Crystal record: CuMnNiGeO6 (R3)

CuMnNiGeO6 was modelled from CuNi2GeO6 (P1) by replacing 50% of the Ni by Mn in an ordered pattern.

Structure relaxed by r2SCAN in the program VASP. Relaxed separately: PBEsol (Quantum ESPRESSO) and the machine-learned potential PET-OMat-S.

Computing times, on virtual CPUs of a shared Intel Xeon server
Method | k-points | One run
r2SCAN (VASP) | 8×8×8 | not given
r2SCAN (GPAW) | 8×8×8 | 67 min on 8 CPUs
PBEsol (Quantum ESPRESSO) | 8×8×8 | not given
HSE06 (VASP) | 5×5×5 | not given
PET-OMat-S | n/a | under 1 s on 1 CPU
PBEsol+DMFT (w2dynamics) | 8×8×8 | not given
One run is the wall time to compute the 10-atom cell from scratch, at fixed geometry with those k-points, plus any analysis of its bands, orbitals and charges, which differs between methods. DMFT's k-points and times are for primitive cells, which can have fewer atoms, and one run covers its bands and all the iterations of its loop.

r2SCAN tends to overstate a metal's moments. The formation energy's elemental references include antiferromagnetic fcc Mn. The density of states is a broadened average over interpolated bands, and can be 20% or more from the value at the Fermi level itself. Bulk CuMnNiGeO6 was computed with parallel spins. At its relaxed geometry under PBEsol, one antiparallel start ends about 60 meV per magnetic atom lower, so the moment, gap and stability given are not the ground state's. That test may not hold for r2SCAN, which finds much larger moments.

{"space_group": "R3 (No. 146, hexagonal axes)", "abc_angstrom": [4.93, 4.93, 13.678], "angles": [90, 90, 120], "sites": [["O", "9b", 0.017, 0.3171, 0.1114], ["O", "9b", 0.3092, 0.3518, 0.2666], ["Mn", "3a", 0, 0, 0.1979], ["Ni", "3a", 0, 0, 0.7084], ["Cu", "3a", 0, 0, 0.9961], ["Ge", "3a", 0, 0, 0.5085]]}

Formation energy (eV/atom): r2SCAN gives −1.529
Spin moment per atom (μB): r2SCAN gives 0.60, PBEsol gives 0.40
Volume per atom (Å³): r2SCAN gives 9.60, PET-OMat-S gives 10.02
Density of states within 0.4 eV of E_F (states/eV per atom): r2SCAN gives 0.24, PBEsol gives 0.43

It has no band gap in r2SCAN, and the states at the Fermi level are mainly Cu d and O p. In GPAW, r2SCAN converged to another spin state. Dynamical mean-field theory (PBEsol+DMFT in w2dynamics; U = 9.4 eV and J = 0.98 eV on Cu d; U = 6.8 eV and J = 0.76 eV on Mn d; U = 8.9 eV and J = 0.93 eV on Ni d; a static U of 8 eV on O p) describes the paramagnet at 600 K. Such results depend on U and J, and a gap is typically 0.6 eV off. The paramagnet is an insulator, whose states are 61% Mn and Ni and Cu d just below the gap and 82% just above. It has a gap of about 2.7 eV and unscreened d moments of up to 3.0 μB.

At 0 K, PET-OMat-S finds it unstable against strain.